Relaxed structures: Ti3InC

The amount of Ta in Ti3InC was varied, by putting it in place of one Ti atom in cells of 40, 20 and 10 atoms. In each cell the atoms and the lattice relaxed.

Ta substituting for Ti in Ti3InC (Pm-3m), 4.17% Ta, relaxed in PBEsol (VASP):
{"group": "P4/mmm", "cell": {"a": 8.403, "c": 8.419}, "sites": [["C", "2g", 0, 0, 0.2552], ["C", "2h", 0.5, 0.5, 0.2498], ["C", "4i", 0, 0.5, 0.2503], ["In", "4j", 0.2511, 0.2511, 0], ["In", "4k", 0.2501, 0.2501, 0.5], ["Ta", "1a", 0, 0, 0], ["Ti", "1b", 0, 0, 0.5], ["Ti", "1c", 0.5, 0.5, 0], ["Ti", "1d", 0.5, 0.5, 0.5], ["Ti", "2e", 0, 0.5, 0.5], ["Ti", "2f", 0, 0.5, 0], ["Ti", "8s", 0, 0.2504, 0.2502], ["Ti", "8t", 0.2499, 0.5, 0.2504]]}

Ta substituting for Ti in Ti3InC (Pm-3m), 8.33% Ta, relaxed in PBEsol (VASP):
{"group": "I4/mmm", "cell": {"a": 8.405, "c": 8.44}, "sites": [["C", "4d", 0, 0.5, 0.25], ["C", "4e", 0, 0, 0.2447], ["In", "8h", 0.2491, 0.2491, 0], ["Ta", "2b", 0, 0, 0.5], ["Ti", "2a", 0, 0, 0], ["Ti", "4c", 0, 0.5, 0], ["Ti", "16n", 0, 0.2505, 0.2501]]}

Ta substituting for Ti in Ti3InC (Pm-3m), 16.7% Ta, relaxed in PBEsol (VASP):
{"group": "I4/mmm", "cell": {"a": 5.947, "c": 8.475}, "sites": [["C", "4e", 0, 0, 0.2453], ["In", "4c", 0, 0.5, 0], ["Ta", "2b", 0, 0, 0.5], ["Ti", "2a", 0, 0, 0], ["Ti", "8f", 0.25, 0.25, 0.25]]}
